Relaxed structures: Ga3AlSb4

In Ga3AlSb4, every Sb atom was replaced by N, P or As. Each began in the structure of Ga3AlSb4, and the atoms and the lattice relaxed within its symmetry.

Ga3AlSb4 (R3m), relaxed in PBE (SIESTA):
{"group": "R3m", "cell": {"a": 4.421, "c": 43.253}, "sites": [["Al", "3a", 0, 0, 0.2499], ["Ga", "3a", 0, 0, 0], ["Ga", "3a", 0, 0, 0.5], ["Ga", "3a", 0, 0, 0.75], ["Sb", "3a", 0, 0, 0.0625], ["Sb", "3a", 0, 0, 0.3125], ["Sb", "3a", 0, 0, 0.5626], ["Sb", "3a", 0, 0, 0.8125]]}

Ga3AlN4 (R3m), relaxed in PBEsol (VASP):
{"group": "R3m", "cell": {"a": 3.159, "c": 30.946}, "sites": [["Al", "3a", 0, 0, 0.7501], ["Ga", "3a", 0, 0, 0.0008], ["Ga", "3a", 0, 0, 0.2501], ["Ga", "3a", 0, 0, 0.4991], ["N", "3a", 0, 0, 0.1872], ["N", "3a", 0, 0, 0.4358], ["N", "3a", 0, 0, 0.689], ["N", "3a", 0, 0, 0.9379]]}

Ga3AlN4 (R3m), relaxed in PBE (SIESTA):
{"group": "R3m", "cell": {"a": 3.203, "c": 31.391}, "sites": [["Al", "3a", 0, 0, 0.25], ["Ga", "3a", 0, 0, 0.5011], ["Ga", "3a", 0, 0, 0.7499], ["Ga", "3a", 0, 0, 0.999], ["N", "3a", 0, 0, 0.062], ["N", "3a", 0, 0, 0.3107], ["N", "3a", 0, 0, 0.5645], ["N", "3a", 0, 0, 0.8129]]}

Ga3AlP4 (R3m), relaxed in PBE (SIESTA):
{"group": "R3m", "cell": {"a": 3.916, "c": 38.349}, "sites": [["Al", "3a", 0, 0, 0.2499], ["Ga", "3a", 0, 0, 0.5001], ["Ga", "3a", 0, 0, 0.75], ["Ga", "3a", 0, 0, 0], ["P", "3a", 0, 0, 0.0625], ["P", "3a", 0, 0, 0.3123], ["P", "3a", 0, 0, 0.5628], ["P", "3a", 0, 0, 0.8125]]}

Ga3AlAs4 (R3m), relaxed in PBE (SIESTA):
{"group": "R3m", "cell": {"a": 4.088, "c": 40.035}, "sites": [["Al", "3a", 0, 0, 0.2499], ["As", "3a", 0, 0, 0.0624], ["As", "3a", 0, 0, 0.3122], ["As", "3a", 0, 0, 0.5629], ["As", "3a", 0, 0, 0.8126], ["Ga", "3a", 0, 0, 0.5002], ["Ga", "3a", 0, 0, 0.75], ["Ga", "3a", 0, 0, 0.9999]]}
